Relaxed structures from a DFT study of interstitial Fe in Ga2O3 (R-3c)

They can include metastable forms and reference structures, such as a clean host or a free molecule. Learned potentials proposed many of the starting structures, and made any amorphous part.

A periodic cell (FeGa32O48, charge +3, atomic moments summing to 4.8 μB), relaxed in r2SCAN:
81
Lattice="-4.9855 -8.6352 0 -9.971 0 0 -4.9855 -2.8784 -8.9624" pbc="T T T"
Ga -9.97 -8.659 -8.695
Ga -12.483 -4.307 -8.694
Ga -7.457 -4.306 -8.696
Ga -14.954 -8.635 -8.436
O -9.147 -7.072 -7.964
O -11.518 -5.812 -7.964
O -9.241 -4.384 -7.963
O -13.944 -10.076 -7.785
O -8.987 -10.068 -7.835
O -16.706 -8.792 -7.784
O -11.674 -8.753 -7.808
O -14.214 -7.04 -7.784
O -6.522 -5.735 -7.808
O -14.194 -4.453 -7.835
O -11.714 -2.781 -7.806
O -6.73 -2.749 -7.835
Ga -12.472 -7.204 -7.025
Ga -7.464 -7.204 -7.025
Ga -9.971 -2.864 -7.023
Ga -4.985 -2.88 -7.037
Ga -9.966 -5.756 -6.88
Ga -17.461 -10.072 -6.41
Ga -12.462 -10.088 -6.412
Ga -14.945 -5.751 -6.411
O -15.709 -10.235 -5.593
O -10.744 -10.241 -5.598
O -13.198 -8.494 -5.594
O -8.239 -8.469 -5.573
O -15.961 -7.185 -5.593
O -10.824 -7.144 -5.623
O -13.181 -5.905 -5.574
O -8.341 -5.807 -5.622
O -10.744 -4.328 -5.622
O -5.704 -4.19 -5.596
O -8.49 -2.904 -5.572
O -13.464 -2.849 -5.595
Ga -9.975 -8.719 -4.806
Ga -14.956 -8.637 -4.784
Ga -12.531 -4.277 -4.803
Ga -7.405 -4.281 -4.804
Fe -9.97 -5.758 -4.481
Ga -12.535 -7.236 -4.157
Ga -7.409 -7.24 -4.158
Ga -4.984 -2.88 -4.178
Ga -9.965 -2.797 -4.155
O -6.476 -8.667 -3.366
O -11.45 -8.613 -3.39
O -14.237 -7.326 -3.365
O -6.76 -5.611 -3.387
O -3.979 -4.331 -3.368
O -11.701 -3.048 -3.388
O -6.743 -3.022 -3.367
O -9.197 -1.275 -3.364
O -4.231 -1.282 -3.368
O -9.197 -7.188 -3.339
O -11.6 -5.71 -3.339
O -9.117 -4.372 -3.338
Ga -4.995 -5.765 -2.55
Ga -2.48 -1.445 -2.551
Ga -7.478 -1.428 -2.55
Ga -9.974 -5.761 -2.081
Ga -9.969 -8.652 -1.938
Ga -14.956 -8.637 -1.925
Ga -12.477 -4.312 -1.936
Ga -7.468 -4.312 -1.936
O -8.226 -8.735 -1.155
O -13.419 -5.781 -1.153
O -5.726 -4.477 -1.177
O -8.267 -2.763 -1.154
O -3.234 -2.724 -1.177
O -5.996 -1.441 -1.176
O -13.211 -8.767 -1.127
O -5.747 -7.063 -1.126
O -10.954 -1.448 -1.126
O -10.7 -7.132 -0.999
O -8.423 -5.704 -0.997
O -10.793 -4.444 -0.997
Ga -4.986 -2.881 -0.525
Ga -12.483 -7.21 -0.266
Ga -7.458 -7.209 -0.267
Ga -9.971 -2.857 -0.266

A periodic cell (FeGa32O48, charge +6), relaxed in r2SCAN:
81
Lattice="-4.9855 -8.6352 0 -9.971 0 0 -4.9855 -2.8784 -8.9624" pbc="T T T"
Ga -14.959 -8.697 -8.628
Ga -9.918 -8.608 -8.628
Ga -12.512 -4.289 -8.629
O -11.741 -8.66 -7.924
O -14.102 -7.091 -7.916
O -11.548 -5.832 -7.912
O -13.916 -10.13 -7.769
O -8.963 -10.022 -7.834
O -16.661 -8.814 -7.834
O -9.2 -6.989 -7.768
O -6.625 -5.672 -7.759
O -14.278 -4.477 -7.77
O -9.075 -4.381 -7.763
O -6.737 -2.9 -7.758
O -11.772 -2.75 -7.834
Ga -7.446 -7.306 -7.071
Ga -10.086 -2.859 -7.075
Ga -4.909 -2.797 -7.077
Ga -12.464 -7.197 -6.797
Ga -7.482 -4.32 -6.566
Ga -17.45 -10.078 -6.4
Ga -14.903 -5.76 -6.35
Ga -12.494 -10.028 -6.342
Ga -10 -5.809 -6.346
O -15.672 -10.216 -5.622
O -10.731 -10.23 -5.648
O -8.246 -8.47 -5.619
O -15.955 -7.181 -5.644
O -10.705 -4.183 -5.648
O -13.476 -2.911 -5.622
O -13.223 -8.499 -5.544
O -10.96 -7.205 -5.54
O -13.214 -5.895 -5.543
O -8.235 -5.681 -5.418
O -5.929 -4.297 -5.417
O -8.278 -2.983 -5.42
Ga -14.959 -8.614 -4.759
Ga -9.99 -8.65 -4.758
Ga -12.445 -4.33 -4.765
Ga -7.51 -7.26 -4.215
Ga -4.919 -2.876 -4.219
Ga -10.011 -2.821 -4.221
Fe -7.483 -4.317 -4.08
Ga -12.462 -7.198 -4.041
O -6.478 -8.632 -3.406
O -9.213 -7.303 -3.368
O -4.028 -4.332 -3.37
O -11.713 -3.031 -3.408
O -9.195 -1.322 -3.368
O -4.246 -1.298 -3.405
O -11.487 -8.677 -3.326
O -14.229 -7.304 -3.325
O -6.76 -5.68 -3.307
O -11.674 -5.612 -3.326
O -9.016 -4.26 -3.305
O -6.661 -3.021 -3.299
Ga -2.492 -1.442 -2.711
Ga -9.959 -5.795 -2.459
Ga -4.965 -5.731 -2.458
Ga -7.513 -1.436 -2.458
Ga -9.994 -8.655 -1.954
Ga -14.96 -8.61 -1.955
Ga -12.439 -4.334 -1.956
O -8.224 -8.746 -1.202
O -3.275 -2.758 -1.202
O -10.934 -1.464 -1.199
O -13.245 -8.779 -1.091
O -10.707 -7.088 -1.09
O -5.754 -7.075 -1.071
O -8.463 -5.801 -1.086
O -13.441 -5.733 -1.09
O -10.722 -4.439 -1.076
O -5.706 -4.436 -1.084
O -8.26 -2.734 -1.081
O -5.954 -1.448 -1.068
Ga -7.476 -4.328 -0.564
Ga -12.465 -7.2 -0.32
Ga -7.485 -7.247 -0.298
Ga -10.004 -2.853 -0.3
Ga -4.942 -2.864 -0.3
Ga -2.493 -1.444 -0.082

A periodic cell (FeGa32O48, charge +6, atomic moments summing to 3.7 μB), relaxed in r2SCAN:
81
Lattice="-4.9855 -8.6352 0 -9.971 0 0 -4.9855 -2.8784 -8.9624" pbc="T T T"
Ga -14.94 -8.694 -8.618
Ga -9.917 -8.609 -8.621
Ga -12.498 -4.295 -8.622
O -11.729 -8.677 -7.904
O -14.099 -7.083 -7.903
O -11.526 -5.827 -7.897
O -13.908 -10.134 -7.767
O -8.948 -10.026 -7.837
O -16.651 -8.818 -7.838
O -9.186 -6.994 -7.765
O -6.619 -5.676 -7.783
O -14.264 -4.473 -7.768
O -9.065 -4.379 -7.785
O -6.718 -2.904 -7.781
O -11.758 -2.749 -7.834
Ga -7.429 -7.3 -7.078
Ga -10.067 -2.867 -7.076
Ga -4.905 -2.801 -7.081
Ga -12.451 -7.198 -6.811
Ga -7.468 -4.322 -6.606
Ga -17.435 -10.079 -6.402
Ga -12.48 -10.028 -6.36
Ga -14.891 -5.762 -6.361
Ga -9.99 -5.806 -6.362
O -10.718 -10.224 -5.665
O -15.939 -7.188 -5.662
O -10.691 -4.183 -5.659
O -15.659 -10.226 -5.62
O -8.225 -8.467 -5.62
O -13.471 -2.906 -5.617
O -13.207 -8.499 -5.542
O -10.947 -7.201 -5.535
O -13.201 -5.887 -5.538
O -8.225 -5.683 -5.444
O -5.91 -4.297 -5.444
O -8.264 -2.985 -5.445
Ga -9.973 -8.659 -4.783
Ga -14.951 -8.615 -4.776
Ga -12.418 -4.316 -4.787
Ga -7.477 -7.236 -4.231
Ga -4.938 -2.871 -4.233
Ga -9.976 -2.839 -4.222
Fe -7.465 -4.319 -4.13
Ga -12.449 -7.194 -4.036
O -6.463 -8.625 -3.417
O -9.201 -7.297 -3.376
O -4.02 -4.333 -3.368
O -11.698 -3.032 -3.418
O -9.182 -1.32 -3.366
O -4.238 -1.295 -3.415
O -11.474 -8.681 -3.328
O -14.22 -7.295 -3.329
O -6.754 -5.684 -3.303
O -11.652 -5.604 -3.329
O -9 -4.252 -3.299
O -6.64 -3.021 -3.302
Ga -2.478 -1.437 -2.736
Ga -9.924 -5.764 -2.453
Ga -7.497 -1.462 -2.46
Ga -4.988 -5.735 -2.45
Ga -14.935 -8.607 -1.958
Ga -10.003 -8.656 -1.948
Ga -12.421 -4.349 -1.949
O -8.219 -8.741 -1.22
O -3.271 -2.765 -1.222
O -10.926 -1.466 -1.217
O -13.227 -8.782 -1.093
O -10.695 -7.081 -1.093
O -5.745 -7.086 -1.069
O -8.466 -5.804 -1.057
O -13.434 -5.737 -1.091
O -10.714 -4.435 -1.069
O -5.686 -4.448 -1.059
O -8.248 -2.718 -1.056
O -5.942 -1.452 -1.068
Ga -7.468 -4.323 -0.601
Ga -12.453 -7.202 -0.322
Ga -7.473 -7.25 -0.291
Ga -4.933 -2.864 -0.292
Ga -9.997 -2.848 -0.294
Ga -2.484 -1.445 -0.099

A periodic cell (FeGa32O48, charge +5, atomic moments summing to 2.9 μB), relaxed in r2SCAN:
81
Lattice="-4.9855 -8.6352 0 -9.971 0 0 -4.9855 -2.8784 -8.9624" pbc="T T T"
Ga -14.959 -8.693 -8.625
Ga -9.924 -8.611 -8.625
Ga -12.51 -4.292 -8.623
O -11.74 -8.675 -7.907
O -14.114 -7.083 -7.904
O -11.539 -5.825 -7.9
O -13.922 -10.132 -7.763
O -8.962 -10.027 -7.831
O -16.665 -8.816 -7.831
O -9.197 -6.994 -7.762
O -6.628 -5.678 -7.772
O -14.276 -4.47 -7.764
O -9.077 -4.377 -7.773
O -6.73 -2.902 -7.771
O -11.768 -2.749 -7.829
Ga -7.443 -7.302 -7.064
Ga -10.08 -2.864 -7.062
Ga -4.918 -2.797 -7.064
Ga -12.465 -7.198 -6.81
Ga -7.48 -4.321 -6.599
Ga -17.451 -10.078 -6.397
Ga -12.488 -10.027 -6.352
Ga -14.904 -5.766 -6.357
Ga -10.006 -5.806 -6.354
O -10.729 -10.223 -5.651
O -15.952 -7.189 -5.65
O -10.714 -4.186 -5.65
O -15.675 -10.225 -5.613
O -8.241 -8.468 -5.613
O -13.48 -2.908 -5.612
O -13.223 -8.5 -5.546
O -10.962 -7.206 -5.543
O -13.212 -5.895 -5.545
O -8.239 -5.682 -5.442
O -5.922 -4.297 -5.443
O -8.281 -2.983 -5.444
Ga -14.96 -8.617 -4.759
Ga -9.988 -8.65 -4.758
Ga -12.446 -4.33 -4.759
Ga -7.502 -7.243 -4.212
Ga -4.935 -2.877 -4.21
Ga -9.999 -2.837 -4.209
Fe -7.478 -4.32 -4.128
Ga -12.464 -7.198 -4.037
O -6.478 -8.629 -3.406
O -9.212 -7.303 -3.365
O -4.026 -4.33 -3.366
O -11.711 -3.03 -3.406
O -9.196 -1.323 -3.364
O -4.246 -1.296 -3.405
O -11.489 -8.678 -3.326
O -14.232 -7.301 -3.325
O -6.764 -5.682 -3.3
O -11.67 -5.614 -3.326
O -9.014 -4.255 -3.298
O -6.656 -3.018 -3.302
Ga -2.492 -1.441 -2.724
Ga -9.942 -5.778 -2.464
Ga -4.983 -5.724 -2.464
Ga -7.509 -1.454 -2.463
Ga -14.95 -8.606 -1.954
Ga -10.001 -8.646 -1.954
Ga -12.442 -4.344 -1.955
O -8.226 -8.742 -1.203
O -3.278 -2.761 -1.203
O -10.931 -1.463 -1.201
O -13.239 -8.781 -1.087
O -10.709 -7.081 -1.088
O -5.756 -7.08 -1.069
O -8.477 -5.803 -1.056
O -13.446 -5.737 -1.087
O -10.727 -4.435 -1.072
O -5.696 -4.444 -1.058
O -8.257 -2.718 -1.055
O -5.951 -1.446 -1.068
Ga -7.477 -4.324 -0.597
Ga -12.464 -7.2 -0.318
Ga -7.482 -7.248 -0.289
Ga -10.007 -2.855 -0.293
Ga -4.944 -2.86 -0.292
Ga -2.494 -1.444 -0.09

A periodic cell (FeGa32O48, charge +5, atomic moments summing to 2.9 μB), relaxed in r2SCAN:
81
Lattice="-4.9855 -8.6352 0 -9.971 0 0 -4.9855 -2.8784 -8.9624" pbc="T T T"
Ga -14.959 -5.748 -8.864
Ga -14.965 -8.624 -8.713
Ga -9.977 -8.629 -8.672
Ga -12.468 -4.31 -8.711
Ga -7.483 -4.312 -8.713
O -9.002 -10.097 -7.901
O -13.953 -10.046 -7.933
O -16.689 -8.748 -7.9
O -11.734 -8.738 -7.899
O -9.196 -7.049 -7.903
O -11.503 -5.746 -7.9
O -9.222 -4.475 -7.931
O -6.731 -2.754 -7.896
O -11.743 -2.725 -7.93
O -14.233 -7.111 -7.779
O -6.537 -5.702 -7.782
O -14.145 -4.432 -7.782
Ga -9.974 -2.87 -7.431
Ga -12.456 -7.178 -7.031
Ga -7.483 -7.208 -7.034
Ga -5.01 -2.865 -7.031
Ga -17.519 -10.068 -6.52
Ga -12.434 -10.012 -6.521
Ga -9.947 -5.808 -6.521
Ga -14.967 -5.752 -6.256
O -15.656 -10.187 -5.744
O -10.779 -4.136 -5.742
O -8.489 -2.935 -5.744
O -10.749 -10.209 -5.641
O -13.23 -8.534 -5.609
O -8.225 -8.511 -5.643
O -15.972 -7.194 -5.586
O -10.958 -7.171 -5.64
O -13.214 -5.905 -5.586
O -8.267 -5.866 -5.61
O -5.74 -4.16 -5.586
O -13.423 -2.859 -5.608
Ga -14.947 -8.583 -4.792
Ga -9.975 -8.63 -4.848
Ga -7.455 -4.352 -4.792
Ga -12.523 -4.324 -4.792
Fe -9.98 -2.875 -4.749
Ga -12.452 -7.183 -4.214
Ga -7.488 -7.211 -4.214
Ga -5.01 -2.86 -4.214
O -9.21 -4.202 -3.55
O -11.514 -2.874 -3.552
O -9.215 -1.539 -3.551
O -6.452 -8.652 -3.379
O -11.473 -8.605 -3.408
O -14.201 -7.361 -3.375
O -9.208 -7.343 -3.408
O -11.726 -5.564 -3.377
O -6.77 -5.606 -3.374
O -3.981 -4.285 -3.376
O -6.777 -3.037 -3.378
O -4.267 -1.3 -3.407
Ga -9.992 -5.831 -2.62
Ga -4.994 -5.752 -2.588
Ga -7.412 -1.403 -2.623
Ga -2.565 -1.381 -2.619
Ga -9.982 -2.872 -2.325
Ga -9.98 -8.629 -2.001
Ga -14.988 -8.519 -1.914
Ga -12.559 -4.389 -1.912
Ga -7.377 -4.344 -1.914
O -13.237 -8.827 -1.22
O -8.22 -8.775 -1.165
O -10.734 -7.035 -1.167
O -5.783 -7.012 -1.155
O -13.483 -5.807 -1.155
O -8.519 -5.706 -1.218
O -5.687 -4.442 -1.155
O -10.748 -4.277 -1.208
O -8.384 -2.838 -1.209
O -3.194 -2.72 -1.218
O -10.81 -1.506 -1.207
O -6 -1.446 -1.165
Ga -12.484 -7.214 -0.371
Ga -7.501 -7.166 -0.372
Ga -4.969 -2.873 -0.371

A periodic cell (FeGa32O48, charge +4, atomic moments summing to 2 μB), relaxed in r2SCAN:
81
Lattice="-4.9855 -8.6352 0 -9.971 0 0 -4.9855 -2.8784 -8.9624" pbc="T T T"
Ga -14.963 -5.748 -8.869
Ga -14.959 -8.642 -8.706
Ga -9.979 -8.628 -8.677
Ga -12.458 -4.299 -8.706
Ga -7.504 -4.307 -8.706
O -13.953 -10.065 -7.936
O -9.002 -10.088 -7.9
O -16.693 -8.736 -7.909
O -11.73 -8.745 -7.898
O -9.204 -7.05 -7.901
O -11.512 -5.755 -7.908
O -9.238 -4.467 -7.934
O -6.718 -2.759 -7.905
O -11.734 -2.716 -7.935
O -14.235 -7.114 -7.784
O -6.54 -5.698 -7.786
O -14.144 -4.433 -7.786
Ga -9.98 -2.871 -7.309
Ga -12.456 -7.19 -7.031
Ga -7.494 -7.202 -7.034
Ga -5 -2.859 -7.031
Ga -17.497 -10.069 -6.51
Ga -12.452 -10.036 -6.512
Ga -9.957 -5.783 -6.511
Ga -14.966 -5.752 -6.266
O -15.658 -10.182 -5.755
O -10.782 -4.137 -5.75
O -8.482 -2.935 -5.746
O -10.754 -10.208 -5.642
O -13.224 -8.532 -5.614
O -8.225 -8.513 -5.644
O -15.967 -7.197 -5.594
O -10.956 -7.168 -5.641
O -13.212 -5.898 -5.594
O -8.266 -5.871 -5.614
O -5.744 -4.163 -5.593
O -13.429 -2.855 -5.613
Ga -9.976 -8.63 -4.853
Ga -14.952 -8.607 -4.812
Ga -12.5 -4.313 -4.809
Ga -7.47 -4.337 -4.808
Fe -9.977 -2.873 -4.698
Ga -12.458 -7.178 -4.22
Ga -7.482 -7.209 -4.22
Ga -5.01 -2.866 -4.22
O -9.173 -4.228 -3.515
O -11.547 -2.888 -3.52
O -9.21 -1.5 -3.519
O -6.458 -8.654 -3.38
O -11.472 -8.596 -3.411
O -14.203 -7.353 -3.387
O -9.201 -7.35 -3.409
O -11.719 -5.567 -3.379
O -6.76 -5.609 -3.386
O -3.985 -4.29 -3.386
O -6.773 -3.029 -3.378
O -4.275 -1.303 -3.409
Ga -9.982 -5.835 -2.627
Ga -4.993 -5.752 -2.587
Ga -7.411 -1.393 -2.628
Ga -2.572 -1.388 -2.627
Ga -9.977 -2.873 -2.342
Ga -9.979 -8.628 -1.992
Ga -14.987 -8.518 -1.934
Ga -12.556 -4.387 -1.933
Ga -7.38 -4.349 -1.936
O -13.241 -8.82 -1.217
O -8.217 -8.776 -1.172
O -10.735 -7.032 -1.172
O -5.783 -7.016 -1.157
O -13.477 -5.803 -1.158
O -8.511 -5.709 -1.213
O -5.693 -4.439 -1.16
O -10.739 -4.278 -1.207
O -8.385 -2.832 -1.206
O -3.198 -2.726 -1.215
O -10.814 -1.512 -1.207
O -6 -1.448 -1.172
Ga -12.482 -7.211 -0.362
Ga -7.499 -7.172 -0.36
Ga -4.972 -2.872 -0.362

A periodic cell (FeGa32O48, charge +6), relaxed in r2SCAN:
81
Lattice="-4.9855 -8.6352 0 -9.971 0 0 -4.9855 -2.8784 -8.9624" pbc="T T T"
Ga -14.964 -5.748 -8.871
Ga -14.963 -8.629 -8.71
Ga -9.975 -8.629 -8.678
Ga -12.469 -4.311 -8.709
Ga -7.489 -4.312 -8.713
O -8.999 -10.095 -7.902
O -13.954 -10.047 -7.911
O -16.693 -8.743 -7.91
O -11.732 -8.741 -7.897
O -9.199 -7.049 -7.901
O -11.507 -5.753 -7.909
O -9.226 -4.47 -7.919
O -6.726 -2.751 -7.905
O -11.738 -2.726 -7.918
O -14.239 -7.113 -7.778
O -6.537 -5.693 -7.779
O -14.145 -4.435 -7.78
Ga -9.974 -2.87 -7.396
Ga -12.462 -7.175 -7.041
Ga -7.481 -7.201 -7.043
Ga -5.007 -2.866 -7.039
Ga -17.506 -10.055 -6.529
Ga -12.429 -10.028 -6.523
Ga -9.964 -5.804 -6.529
Ga -14.969 -5.75 -6.265
O -15.65 -10.185 -5.737
O -10.779 -4.132 -5.738
O -8.489 -2.94 -5.736
O -10.741 -10.214 -5.642
O -13.23 -8.548 -5.604
O -8.227 -8.503 -5.648
O -15.979 -7.19 -5.588
O -10.967 -7.174 -5.643
O -13.214 -5.91 -5.586
O -8.283 -5.863 -5.605
O -5.736 -4.156 -5.583
O -13.405 -2.85 -5.611
Ga -14.954 -8.581 -4.795
Ga -9.975 -8.63 -4.846
Ga -7.454 -4.35 -4.788
Ga -12.52 -4.326 -4.791
Fe -9.978 -2.876 -4.74
Ga -12.455 -7.181 -4.21
Ga -7.488 -7.211 -4.213
Ga -5.01 -2.863 -4.207
O -9.197 -4.209 -3.552
O -11.523 -2.883 -3.563
O -9.219 -1.524 -3.56
O -6.455 -8.664 -3.378
O -11.473 -8.6 -3.413
O -14.204 -7.36 -3.379
O -9.205 -7.346 -3.409
O -11.715 -5.559 -3.373
O -6.769 -5.608 -3.375
O -3.98 -4.286 -3.378
O -6.788 -3.033 -3.374
O -4.272 -1.301 -3.409
Ga -9.976 -5.833 -2.621
Ga -4.991 -5.75 -2.587
Ga -7.418 -1.389 -2.621
Ga -2.576 -1.396 -2.618
Ga -9.978 -2.873 -2.357
Ga -9.977 -8.629 -2
Ga -14.983 -8.516 -1.909
Ga -12.563 -4.388 -1.905
Ga -7.375 -4.346 -1.904
O -13.235 -8.826 -1.214
O -8.219 -8.772 -1.163
O -10.731 -7.037 -1.162
O -5.784 -7.012 -1.158
O -13.48 -5.811 -1.16
O -8.516 -5.71 -1.209
O -5.685 -4.442 -1.156
O -10.738 -4.274 -1.219
O -8.39 -2.83 -1.214
O -3.194 -2.721 -1.209
O -10.811 -1.514 -1.219
O -5.999 -1.445 -1.164
Ga -12.483 -7.212 -0.375
Ga -7.497 -7.169 -0.373
Ga -4.971 -2.875 -0.373

A periodic cell (FeGa76O114, charge +2, atomic moments summing to 3.9 μB), relaxed in r2SCAN:
191
Lattice="7.4783 10.0743 4.4812 12.4638 -1.4392 -4.4812 -4.9855 11.5135 -4.4812" pbc="T T T"
O 8.236 8.503 -7.837
O 5.743 10.209 -7.844
O 8.471 11.494 -7.839
Ga 7.484 10.069 -7.006
Ga 7.472 7.205 -6.434
Ga 4.981 11.476 -6.414
Ga 9.976 11.514 -6.424
O 9.18 4.402 -5.611
O 6.485 5.778 -5.604
O 11.464 5.752 -5.596
O 4.228 7.065 -5.602
O 9.213 7.061 -5.599
O 1.736 8.763 -5.602
O 6.719 8.77 -5.605
O 11.705 8.762 -5.602
O 3.999 10.061 -5.603
O 8.984 10.078 -5.598
O 1.741 11.383 -5.61
O 6.716 11.399 -5.609
O 11.709 11.382 -5.603
O 9.212 13.085 -5.609
O 11.484 14.392 -5.601
O 9.23 15.702 -5.603
O 4.247 13.038 -5.528
O 6.527 14.428 -5.526
Ga 7.406 4.35 -4.789
Ga 12.526 4.365 -4.788
Ga 0.002 8.643 -4.779
Ga 4.983 8.628 -4.773
Ga 9.971 8.655 -4.778
Ga 2.472 12.941 -4.759
Ga 7.498 12.939 -4.755
Ga 12.459 12.953 -4.779
Ga 9.979 17.273 -4.775
Fe 9.97 2.878 -4.483
Ga 12.536 1.408 -4.173
Ga 4.967 5.767 -4.184
Ga 9.964 5.836 -4.172
Ga -2.492 10.083 -4.189
Ga 2.489 10.068 -4.185
Ga 7.477 10.065 -4.182
Ga 12.457 10.073 -4.189
Ga 9.979 14.392 -4.184
Ga 12.464 18.689 -4.184
Ga 4.986 14.392 -4.011
O 8.477 0.005 -3.368
O 10.762 1.354 -3.352
O 8.254 2.957 -3.354
O 13.206 3.023 -3.366
O 5.968 4.313 -3.363
O 10.896 4.325 -3.354
O 3.242 5.626 -3.361
O 8.23 5.608 -3.367
O 13.214 5.628 -3.361
O 0.751 7.327 -3.353
O 5.742 7.321 -3.36
O 10.739 7.347 -3.357
O -1.507 8.649 -3.36
O 3.475 8.634 -3.359
O 8.461 8.627 -3.366
O 13.447 8.64 -3.356
O 0.756 9.947 -3.363
O 5.741 9.938 -3.366
O 10.726 9.947 -3.36
O -1.734 11.644 -3.36
O 3.235 11.639 -3.357
O 8.236 11.636 -3.362
O 13.207 11.643 -3.36
O 0.975 12.954 -3.364
O 10.952 12.952 -3.362
O -1.744 14.264 -3.366
O 8.246 14.251 -3.355
O 13.223 14.259 -3.354
O 15.717 15.947 -3.352
O 10.729 15.963 -3.36
O 8.465 17.271 -3.367
O 13.45 17.266 -3.362
O 10.731 18.582 -3.361
O 5.976 12.937 -3.335
O 3.231 14.261 -3.336
O 5.75 15.977 -3.335
Ga 4.975 2.878 -2.526
Ga 14.964 2.879 -2.532
Ga -2.489 7.233 -2.55
Ga 2.493 7.202 -2.536
Ga 7.474 7.201 -2.531
Ga 12.467 7.206 -2.525
Ga -0.002 11.51 -2.537
Ga 4.976 11.487 -2.543
Ga 9.977 11.513 -2.537
Ga 14.923 11.5 -2.549
Ga 7.507 15.834 -2.541
Ga 12.459 15.829 -2.537
Ga 2.475 15.852 -2.545
Ga 9.969 20.141 -2.534
Ga 9.971 2.88 -2.175
Ga 2.501 4.321 -1.951
Ga 0.002 8.643 -1.95
Ga 14.953 8.628 -1.953
Ga 12.458 12.952 -1.95
Ga 4.984 -0.005 -1.942
Ga 7.448 4.338 -1.933
Ga 12.499 4.33 -1.931
Ga 4.986 8.628 -1.943
Ga 9.966 8.64 -1.942
Ga 2.467 12.948 -1.941
Ga 7.496 12.93 -1.938
Ga -0.006 17.272 -1.944
Ga 4.996 17.296 -1.939
Ga 9.976 17.273 -1.945
O 4.236 1.571 -1.117
O 1.509 2.882 -1.117
O 6.513 2.874 -1.129
O -0.777 4.239 -1.128
O 4.234 4.186 -1.123
O 1.759 5.888 -1.122
O 6.713 5.896 -1.122
O 11.697 5.873 -1.129
O 16.695 5.885 -1.121
O 4.004 7.198 -1.12
O 8.988 7.192 -1.128
O 13.973 7.192 -1.123
O 1.73 8.5 -1.114
O 6.722 8.505 -1.119
O 11.706 8.498 -1.117
O 16.682 8.484 -1.123
O 4.224 10.198 -1.118
O 9.217 10.206 -1.121
O 14.204 10.205 -1.118
O 1.508 11.511 -1.114
O 6.494 11.498 -1.126
O 11.487 11.513 -1.121
O 16.524 11.506 -1.129
O 4.223 12.806 -1.148
O 9.22 12.82 -1.114
O 14.215 12.809 -1.115
O 1.727 14.531 -1.128
O 6.741 14.522 -1.146
O 11.716 14.518 -1.114
O 3.995 15.847 -1.148
O 8.998 15.829 -1.117
O 1.735 17.147 -1.119
O 6.737 17.144 -1.126
O 4.229 18.845 -1.115
O 6.495 20.151 -1.122
O 9.168 4.195 -1.046
Ga 4.985 14.392 -0.473
Ga 2.51 1.427 -0.297
Ga 4.979 5.761 -0.293
Ga 9.973 5.78 -0.276
Ga 17.458 9.995 -0.308
Ga 2.485 10.071 -0.297
Ga 7.482 10.068 -0.297
Ga 12.444 10.064 -0.297
Ga 9.978 14.387 -0.296
Ga 2.493 18.719 -0.297
Ga 4.978 2.882 0.298
Ga 2.509 7.206 0.299
Ga 7.474 7.2 0.296
Ga 12.472 7.198 0.299
Ga 4.985 11.49 0.274
Ga 9.978 11.51 0.294
Ga 14.891 11.467 0.308
Ga 2.473 15.846 0.273
Ga 7.5 15.842 0.277
O 5.79 13.076 1.044
O 3.444 14.355 1.042
O 5.724 15.747 1.044
O 5.736 4.451 1.114
O 3.469 5.758 1.121
O 8.463 5.77 1.125
O 5.739 7.065 1.121
O 10.732 7.072 1.118
O 3.249 8.772 1.119
O 8.234 8.764 1.119
O 13.225 8.771 1.115
O 5.968 10.078 1.127
O 10.951 10.073 1.121
O 3.261 11.397 1.13
O 8.243 11.373 1.122
O 13.194 11.384 1.123
O 10.721 13.085 1.126
O 8.443 14.396 1.131
Ga 4.989 8.631 1.943
Ga 9.968 8.642 1.943
Ga 7.508 12.93 1.933
Ga 4.985 14.392 2.172
Ga 7.481 10.07 2.53
O 6.495 8.643 3.366
O 9.213 9.949 3.36
O 6.727 11.662 3.367
